Relaxed structures: InAl2P3

In InAl2P3, every P atom was replaced by As or Sb. Each began in the structure of InAl2P3, and the atoms and the lattice relaxed within its symmetry.

InAl2As3 (P3m1), relaxed in PBE (VASP):
{"group": "P3m1", "cell": {"a": 4.157, "c": 10.2}, "sites": [["Al", "1b", "1/3", "2/3", 0.3395], ["Al", "1c", "2/3", "1/3", 0.66], ["As", "1a", 0, 0, 0.2635], ["As", "1b", "1/3", "2/3", 0.5834], ["As", "1c", "2/3", "1/3", 0.9018], ["In", "1a", 0, 0, 0.0017]]}

InAl2As3 (P3m1), held on the lattice of InAl2P3, relaxed in PBE (VASP):
{"group": "P3m1", "cell": {"a": 3.995, "c": 9.807}, "sites": [["Al", "1b", "1/3", "2/3", 0.339], ["Al", "1c", "2/3", "1/3", 0.6583], ["As", "1a", 0, 0, 0.2649], ["As", "1b", "1/3", "2/3", 0.5835], ["As", "1c", "2/3", "1/3", 0.9004], ["In", "1a", 0, 0, 0.0038]]}
